Relaxed structures: ZrO2

Films of ZrO2 with (100) faces were cut to different thicknesses. Each has the bulk's composition, and bare surfaces. The in-plane lattice was held at the bulk's, and all atoms relaxed.

The (100) surface of ZrO2 (P42/nmc), 8.9 Å film, relaxed in PBEsol (GPAW):
15
Lattice="3.5762 0 0 0 5.1655 0 0 0 20.1525" pbc="T T F"
O 1.788 3.951 6.433
O 1.788 1.241 6.489
Zr 0 5.081 6.727
Zr 1.788 2.538 8.071
O 0 1.188 8.277
O 0 3.741 8.266
Zr 0 0.148 10.076
O 1.788 1.8 10.076
O 1.788 4.4 10.076
O 0 1.188 11.876
O 0 3.741 11.886
Zr 1.788 2.538 12.082
Zr 0 5.081 13.426
O 1.788 1.241 13.663
O 1.788 3.951 13.72
